Relaxed structures: MgZn5O6

Biaxial strain was applied to MgZn5O6 in the (10-10) plane. Positive strain is tensile. The atoms and the rest of the lattice relaxed, so that the only stress is the imposed one.

MgZn5O6 (P3m1), -0.8% biaxial strain in the (10-10) plane, relaxed in PBE (VASP):
{"group": "Cm", "cell": {"a": 5.748, "b": 3.264, "c": 15.7, "beta": 90.01}, "sites": [["Mg", "2a", 0.3341, 0, 0.3355], ["O", "2a", 0.1649, 0.5, 0.7055], ["O", "2a", 0.165, 0.5, 0.3712], ["O", "2a", 0.1651, 0.5, 0.0402], ["O", "2a", 0.3349, 0, 0.5382], ["O", "2a", 0.3352, 0, 0.8729], ["O", "2a", 0.3352, 0, 0.2086], ["Zn", "2a", 0.1655, 0.5, 0.4987], ["Zn", "2a", 0.1658, 0.5, 0.8335], ["Zn", "2a", 0.1658, 0.5, 0.1681], ["Zn", "2a", 0.3342, 0, 0.6662], ["Zn", "2a", 0.3344, 0, 0.0009]]}

MgZn5O6 (P3m1), +0.8% biaxial strain in the (10-10) plane, relaxed in PBE (VASP):
{"group": "Cm", "cell": {"a": 5.653, "b": 3.317, "c": 15.953, "beta": 90.01}, "sites": [["Mg", "2a", 0.1674, 0.5, 0.3349], ["O", "2a", 0.1683, 0.5, 0.5389], ["O", "2a", 0.1684, 0.5, 0.8735], ["O", "2a", 0.1685, 0.5, 0.2092], ["O", "2a", 0.3317, 0, 0.7062], ["O", "2a", 0.3317, 0, 0.3719], ["O", "2a", 0.3317, 0, 0.0409], ["Zn", "2a", 0.1676, 0.5, 0.6655], ["Zn", "2a", 0.1677, 0.5, 0.0002], ["Zn", "2a", 0.3322, 0, 0.498], ["Zn", "2a", 0.3324, 0, 0.8328], ["Zn", "2a", 0.3325, 0, 0.1673]]}

MgZn5O6 (P3m1), +1.6% biaxial strain in the (10-10) plane, relaxed in PBE (VASP):
{"group": "Cm", "cell": {"a": 5.607, "b": 3.343, "c": 16.079, "beta": 90.01}, "sites": [["Mg", "2a", 0.1682, 0.5, 0.3346], ["O", "2a", 0.1699, 0.5, 0.5393], ["O", "2a", 0.1702, 0.5, 0.8738], ["O", "2a", 0.1704, 0.5, 0.2094], ["O", "2a", 0.3298, 0, 0.7065], ["O", "2a", 0.3298, 0, 0.0411], ["O", "2a", 0.3301, 0, 0.3722], ["Zn", "2a", 0.1683, 0.5, 0.6653], ["Zn", "2a", 0.1684, 0.5, 0.9998], ["Zn", "2a", 0.3313, 0, 0.4978], ["Zn", "2a", 0.3316, 0, 0.8325], ["Zn", "2a", 0.3319, 0, 0.167]]}

MgZn5O6 (P3m1), +1.6% biaxial strain in the (10-10) plane, other dimensions held, relaxed in PBE (VASP):
{"group": "Cm", "cell": {"a": 5.7, "b": 3.343, "c": 16.079, "beta": 90.0}, "sites": [["Mg", "2a", 0.1673, 0.5, 0.6651], ["O", "2a", 0.1681, 0.5, 0.461], ["O", "2a", 0.1684, 0.5, 0.1265], ["O", "2a", 0.1684, 0.5, 0.7909], ["O", "2a", 0.3317, 0, 0.628], ["O", "2a", 0.3317, 0, 0.2938], ["O", "2a", 0.3318, 0, 0.9593], ["Zn", "2a", 0.1675, 0.5, 0.3344], ["Zn", "2a", 0.1676, 0.5, 0.9999], ["Zn", "2a", 0.3323, 0, 0.5018], ["Zn", "2a", 0.3326, 0, 0.1672], ["Zn", "2a", 0.3326, 0, 0.8328]]}
